Hexagonal ScNbZr6 from first principles

This crystal was derived from ScHfZr6 (P-6m2) by replacing Hf by Nb.

The geometry is from r2SCAN (VASP, 500 eV cutoff) under symmetry constraints. Values from PBEsol (VASP), the machine-learned potential PET-OMat-S and BEEF-vdW (VASP) follow a separate relaxation.

Computing times, on virtual CPUs of a shared Intel Xeon server
Method | k-points | One run
r2SCAN (VASP) | 6×6×7 | not given
r2SCAN (GPAW) | 6×6×7 | 9.4 min on 2 CPUs
PBEsol (VASP) | 6×6×7 | not given
BEEF-vdW (VASP) | 6×6×7 | not given
PET-OMat-S | n/a | under 1 s on 1 CPU
PBEsol+DMFT (w2dynamics) | 6×6×6 | not given
One run is the wall time to compute the 8-atom cell from scratch, at fixed geometry with those k-points, plus any analysis of its bands, orbitals and charges, which differs between methods. DMFT's k-points and times are for primitive cells, which can have fewer atoms, and one run covers its bands and all the iterations of its loop.

BEEF-vdW is a GGA with nonlocal correlation for dispersion forces, fitted with surface chemistry in mind. The density of states is a broadened average over interpolated bands, and can be 20% or more from the value at the Fermi level itself.

The crystal is hexagonal (P-6m2). Its primitive cell in JSON:
{"lattice_angstrom": [[6.4153, 0.0, 0.0], [-3.2077, 5.5559, 0.0], [0.0, 0.0, 5.1169]], "species": ["Sc", "Zr", "Zr", "Zr", "Zr", "Zr", "Zr", "Nb"], "fractional": [[0.0, 0.0, 0.0], [0.496, 0.504, 0.0], [0.008, 0.504, 0.0], [0.496, 0.992, 0.0], [0.8329, 0.1671, 0.5], [0.3342, 0.1671, 0.5], [0.8329, 0.6658, 0.5], [0.3333, 0.6667, 0.5]]}

At 0 K, PET-OMat-S finds no imaginary vibration in a supercell of 64 atoms. In r2SCAN it is unstable against its elements.

Method | Formation energy (eV/atom) | Volume per atom (Å³) | Bulk modulus (GPa) | Density of states at E_F (states/eV per atom)
r2SCAN | 0.056 | 22.80 | n/a | 0.91
PBEsol | 0.058 | 21.83 | n/a | 1.09
PET-OMat-S | 0.056 | 22.69 | 92 | n/a
BEEF-vdW | 0.052 | 22.76 | n/a | 1.09

It has no band gap in r2SCAN, and the states at the Fermi level are mainly Zr d. Dynamical mean-field theory (PBEsol+DMFT in w2dynamics; U = 3 eV and J = 0.48 eV on Nb d) describes the paramagnet at 600 K. Such results depend on U and J. The paramagnet is a Fermi liquid. It has a mass enhancement of 1.0 and no large unscreened d moment.